Relaxed structures: Mn3Co3AsP2

Shear strain was applied to Mn3Co3AsP2 between [1-100] and [11-20]. The strain is the decrease of the right angle between them, in hundredths of a radian. Only the atoms relaxed in the strained cells.

Mn3Co3AsP2 (P-62m), +2.25% shear strain between [1-100] and [11-20], spin-polarized, relaxed in PBE:
{"group": "Pm", "cell": {"a": 5.853, "b": 3.532, "c": 5.911, "beta": 119.03}, "sites": [["As", "1a", 0.0009, 0, 0.0005], ["Co", "1b", 0.0016, 0.5, 0.2661], ["Co", "1b", 0.266, 0.5, 0.0007], ["Co", "1b", 0.7356, 0.5, 0.7347], ["Mn", "1a", 0.4158, 0, 0.4161], ["Mn", "1a", 0.5822, 0, 0.9999], ["Mn", "1a", 0.9996, 0, 0.583], ["P", "1b", 0.3325, 0.5, 0.6655], ["P", "1b", 0.6657, 0.5, 0.3336]]}

Mn3Co3AsP2 (P-62m), +4.5% shear strain between [1-100] and [11-20], spin-polarized, relaxed in PBE:
{"group": "Pm", "cell": {"a": 5.796, "b": 3.532, "c": 5.912, "beta": 118.05}, "sites": [["As", "1a", 0.002, 0, 0.0012], ["Co", "1b", 0.0032, 0.5, 0.2671], ["Co", "1b", 0.2666, 0.5, 0.0011], ["Co", "1b", 0.7365, 0.5, 0.7345], ["Mn", "1a", 0.4149, 0, 0.4155], ["Mn", "1a", 0.5813, 0, 0.9998], ["Mn", "1a", 0.999, 0, 0.5827], ["P", "1b", 0.3317, 0.5, 0.6643], ["P", "1b", 0.6647, 0.5, 0.3338]]}

Mn3Co3AsP2 (P-62m), +6.75% shear strain between [1-100] and [11-20], spin-polarized, relaxed in PBE:
{"group": "Pm", "cell": {"a": 5.739, "b": 3.532, "c": 5.914, "beta": 117.07}, "sites": [["As", "1a", 0.0029, 0, 0.0019], ["Co", "1b", 0.005, 0.5, 0.2684], ["Co", "1b", 0.2672, 0.5, 0.0013], ["Co", "1b", 0.7374, 0.5, 0.7341], ["Mn", "1a", 0.4139, 0, 0.4149], ["Mn", "1a", 0.5805, 0, 0.9999], ["Mn", "1a", 0.9985, 0, 0.5825], ["P", "1b", 0.331, 0.5, 0.6632], ["P", "1b", 0.6635, 0.5, 0.3339]]}
